Relaxed structures: MgZnSe2

In MgZnSe2, one Mg atom in 8 was replaced by Ag, In or Sb. All runs used one cell of 32 atoms, in which the atoms and the lattice relaxed.

Ag substituting for Mg in MgZnSe2 (I-42d), 1 in 8, spin-polarized, relaxed in r2SCAN (VASP):
{"group": "I-4", "cell": {"a": 8.184, "c": 23.355}, "sites": [["Ag", "2d", 0, 0.5, 0.75], ["Mg", "2a", 0, 0, 0], ["Mg", "2b", 0, 0, 0.5], ["Mg", "2c", 0, 0.5, 0.25], ["Mg", "8g", 0.2494, 0.7506, 0.1249], ["Se", "8g", 0.006, 0.7412, 0.4383], ["Se", "8g", 0.0079, 0.243, 0.1875], ["Se", "8g", 0.0081, 0.2374, 0.6861], ["Se", "8g", 0.0086, 0.7432, 0.9371], ["Zn", "4e", 0, 0, 0.2492], ["Zn", "4f", 0, 0.5, 0.5009], ["Zn", "8g", 0.2474, 0.7499, 0.3753]]}

Ag substituting for Mg in MgZnSe2 (I-42d), 1 in 8, spin-polarized, relaxed in PBEsol (VASP):
{"group": "I-4", "cell": {"a": 8.158, "c": 23.259}, "sites": [["Ag", "2d", 0, 0.5, 0.75], ["Mg", "2a", 0, 0, 0], ["Mg", "2b", 0, 0, 0.5], ["Mg", "2c", 0, 0.5, 0.25], ["Mg", "8g", 0.249, 0.25, 0.8746], ["Se", "8g", 0.0068, 0.7405, 0.438], ["Se", "8g", 0.0094, 0.7418, 0.9372], ["Se", "8g", 0.0096, 0.2417, 0.1875], ["Se", "8g", 0.0096, 0.2392, 0.687], ["Zn", "4e", 0, 0, 0.2494], ["Zn", "4f", 0, 0.5, 0.5006], ["Zn", "8g", 0.2478, 0.7508, 0.3754]]}

In substituting for Mg in MgZnSe2 (I-42d), 1 in 8, relaxed in r2SCAN (VASP):
{"group": "I-4", "cell": {"a": 8.286, "c": 23.183}, "sites": [["In", "2d", 0, 0.5, 0.75], ["Mg", "2a", 0, 0, 0], ["Mg", "2b", 0, 0, 0.5], ["Mg", "2c", 0, 0.5, 0.25], ["Mg", "8g", 0.2465, 0.7465, 0.1235], ["Se", "8g", 0.0073, 0.2433, 0.1875], ["Se", "8g", 0.0074, 0.7388, 0.4399], ["Se", "8g", 0.0076, 0.7449, 0.9364], ["Se", "8g", 0.0079, 0.227, 0.6831], ["Zn", "4e", 0, 0, 0.249], ["Zn", "4f", 0, 0.5, 0.5031], ["Zn", "8g", 0.2457, 0.2538, 0.1235]]}

In substituting for Mg in MgZnSe2 (I-42d), 1 in 8, relaxed in PBEsol (VASP):
{"group": "I-4", "cell": {"a": 8.268, "c": 23.079}, "sites": [["In", "2d", 0, 0.5, 0.75], ["Mg", "2a", 0, 0, 0], ["Mg", "2b", 0, 0, 0.5], ["Mg", "2c", 0, 0.5, 0.25], ["Mg", "8g", 0.2468, 0.747, 0.1237], ["Se", "8g", 0.0084, 0.7382, 0.4397], ["Se", "8g", 0.0086, 0.2422, 0.1875], ["Se", "8g", 0.0087, 0.7435, 0.9365], ["Se", "8g", 0.0092, 0.2279, 0.6837], ["Zn", "4e", 0, 0, 0.2488], ["Zn", "4f", 0, 0.5, 0.5027], ["Zn", "8g", 0.2459, 0.2533, 0.1235]]}

Sb substituting for Mg in MgZnSe2 (I-42d), 1 in 8, spin-polarized, relaxed in r2SCAN (VASP):
{"group": "I-4", "cell": {"a": 8.328, "c": 23.099}, "sites": [["Mg", "2a", 0, 0, 0], ["Mg", "2b", 0, 0, 0.5], ["Mg", "2c", 0, 0.5, 0.25], ["Mg", "8g", 0.2464, 0.7468, 0.1232], ["Sb", "2d", 0, 0.5, 0.75], ["Se", "8g", 0.0065, 0.738, 0.4406], ["Se", "8g", 0.0074, 0.2444, 0.187], ["Se", "8g", 0.0083, 0.2163, 0.6817], ["Se", "8g", 0.0085, 0.745, 0.9361], ["Zn", "4e", 0, 0, 0.2468], ["Zn", "4f", 0, 0.5, 0.5036], ["Zn", "8g", 0.2443, 0.745, 0.377]]}

Sb substituting for Mg in MgZnSe2 (I-42d), 1 in 8, spin-polarized, relaxed in PBEsol (VASP):
{"group": "I-4", "cell": {"a": 8.317, "c": 22.942}, "sites": [["Mg", "2a", 0, 0, 0], ["Mg", "2b", 0, 0, 0.5], ["Mg", "2c", 0, 0.5, 0.25], ["Mg", "8g", 0.2473, 0.2522, 0.3764], ["Sb", "2d", 0, 0.5, 0.75], ["Se", "8g", 0.0074, 0.7376, 0.4402], ["Se", "8g", 0.0081, 0.2437, 0.1868], ["Se", "8g", 0.0094, 0.7435, 0.9362], ["Se", "8g", 0.0104, 0.2168, 0.6827], ["Zn", "4e", 0, 0, 0.2461], ["Zn", "4f", 0, 0.5, 0.5032], ["Zn", "8g", 0.2447, 0.255, 0.1229]]}
